Tetragonal CoPtNi2 from first principles

The starting structure is that of Ni (Fm-3m), with 1/4 of the Ni replaced by Pt and 1/4 of the Ni replaced by Co in one ordered arrangement.

Method
VASP relaxed the cell in PBE, with PBE PAW potentials (Co, Ni, Pt), a 450 eV cutoff, Gaussian smearing of 0.1 eV. A copy was also relaxed with the machine-learned potential MACE-MPA-0.

Computing times, on virtual CPUs of a shared server
Method | k-points | One run
PBE (VASP) | 15×15×6 | 2.7 min on 1 CPU
rSCAN (VASP) | 15×15×6 | 8 min on 2 CPUs
MACE-MPA-0 | n/a | under 1 s on 1 CPU
One run is the wall time to compute the 4-atom cell from scratch, at fixed geometry with those k-points, plus any analysis of its bands, orbitals and charges, which differs between methods.

The plasma energy is the unscreened one, from the bands' slopes on the Fermi surface, which was sampled on a fine grid of its own, and not on the k-mesh. It is not the plasmon's energy, which is shifted by transitions between bands. Among metals that have been measured, Drude fits to optical data mostly come within 10% of such values for simple and noble metals. They are up to about 40% lower for transition metals and their compounds, and lower still for strongly correlated ones. The mean over directions is a root mean square. Spin-orbit coupling can matter with Pt: in tests on metals with 5d elements, it lowered the plasma energy by 5% typically and 17% at most. Bulk CoPtNi2 was computed with parallel spins. At its relaxed geometry under PBE, the lower of two antiparallel starts ends about 25 meV per magnetic atom higher, and no other order was tried.

Properties
Formation energy (eV/atom): PBE gives −0.018, MACE-MPA-0 gives −0.019
Spin moment per atom (μB): PBE gives 0.85
Volume per atom (Å³): PBE gives 12.25, MACE-MPA-0 gives 12.34
Drude plasma energy (mean over directions), in eV: PBE gives 6.08

It has no band gap in PBE, and the states at the Fermi level are mainly Ni d and Co d.

Stability
At 0 K, MACE-MPA-0 finds no imaginary vibration in a supercell of 64 atoms.

Structure
data_CoPtNi2
_symmetry_space_group_name_H-M 'P4mm'
_symmetry_Int_Tables_number 99
_cell_length_a 2.635
_cell_length_b 2.635
_cell_length_c 7.057
_cell_angle_alpha 90
_cell_angle_beta 90
_cell_angle_gamma 90
loop_
_atom_site_label
_atom_site_fract_x
_atom_site_fract_y
_atom_site_fract_z
Co1 0 0 0.4832
Ni1 0 0 0.0161
Ni2 0.5 0.5 0.2527
Pt1 0.5 0.5 0.748